Os2AgZn4Ga (R-3m)

This crystal was modelled from Os2CdZn4Ga (R-3m; itself made from Fe2CoGa by substitution) by replacing Cd by Mg, then replacing Mg by Ag.

The geometry is from PBE (VASP, 450 eV cutoff) under symmetry constraints. Values from the machine-learned potential PET-MAD-S 1.6 follow a separate relaxation.

Computing times, on virtual CPUs of a shared server
Method | k-points | One run
PBE (VASP) | 10×10×10 | 4.8 min on 1 CPU
PET-MAD-S 1.6 | n/a | under 1 s on 1 CPU
One run is the wall time to compute the 8-atom cell from scratch, at fixed geometry with those k-points, plus any analysis of its bands, orbitals and charges, which differs between methods.

A machine-learned potential finds that this structure, once disturbed, distorts and gains at least 126 meV per atom. The density of states is a broadened average over interpolated bands, and can be 20% or more from the value at the Fermi level itself.

Trigonal, R-3m (No. 166, hexagonal axes), with a = 4.358 Å, c = 21.402 Å
Zn 6c (0, 0, 0.3770), 6c (0, 0, 0.1268)
Ga 3a (0, 0, 0)
Ag 3b (0, 0, 1/2)
Os 6c (0, 0, 0.2545)

At 0 K, PET-MAD-S 1.6 finds it unstable against strain. In PBE it is unstable against its elements.

Property | PBE | PET-MAD-S 1.6
Formation energy (eV/atom) | 0.278 | 0.284
Volume per atom (Å³) | 14.67 | 14.08
Density of states at E_F (states/eV per atom) | 0.37 | n/a

It has no band gap in PBE, and the states at the Fermi level are mainly Os d. Local-orbital optB88-vdW in the program CP2K has no result, as it failed a test of convergence.